Relaxed structures: InGaSeTe

In InGaSeTe, one Te atom in 7 was replaced by As, Sb or Bi. All runs used one cell of 28 atoms, in which the atoms and the lattice relaxed.

As substituting for Te in InGaSeTe (R3m), 1 in 7, relaxed in r2SCAN+D3(BJ) (VASP):
{"group": "R3", "cell": {"a": 10.701, "c": 24.736}, "sites": [["As", "3a", 0, 0, 0.1939], ["Ga", "3a", 0, 0, 0.5756], ["Ga", "9b", 0.0431, 0.8236, 0.2389], ["Ga", "9b", 0.1439, 0.4277, 0.5752], ["In", "3a", 0, 0, 0.6808], ["In", "9b", 0.0462, 0.809, 0.3451], ["In", "9b", 0.1432, 0.4286, 0.6806], ["Se", "3a", 0, 0, 0.3968], ["Se", "9b", 0.0479, 0.8095, 0.0642], ["Se", "9b", 0.1431, 0.4269, 0.397], ["Te", "9b", 0.0498, 0.8095, 0.8588], ["Te", "9b", 0.1436, 0.4269, 0.1924]]}

As substituting for Te in InGaSeTe (R3m), 1 in 7, relaxed in PBE+D3(BJ) (VASP):
{"group": "R3", "cell": {"a": 10.732, "c": 24.327}, "sites": [["As", "3a", 0, 0, 0.8111], ["Ga", "3a", 0, 0, 0.425], ["Ga", "9b", 0.0498, 0.2391, 0.0926], ["Ga", "9b", 0.1583, 0.7094, 0.4291], ["In", "3a", 0, 0, 0.3175], ["In", "9b", 0.048, 0.2382, 0.9848], ["In", "9b", 0.1426, 0.7126, 0.3207], ["Se", "3a", 0, 0, 0.6001], ["Se", "9b", 0.0501, 0.2404, 0.2667], ["Se", "9b", 0.1428, 0.7147, 0.5995], ["Te", "9b", 0.0503, 0.2396, 0.4768], ["Te", "9b", 0.1428, 0.7166, 0.8106]]}
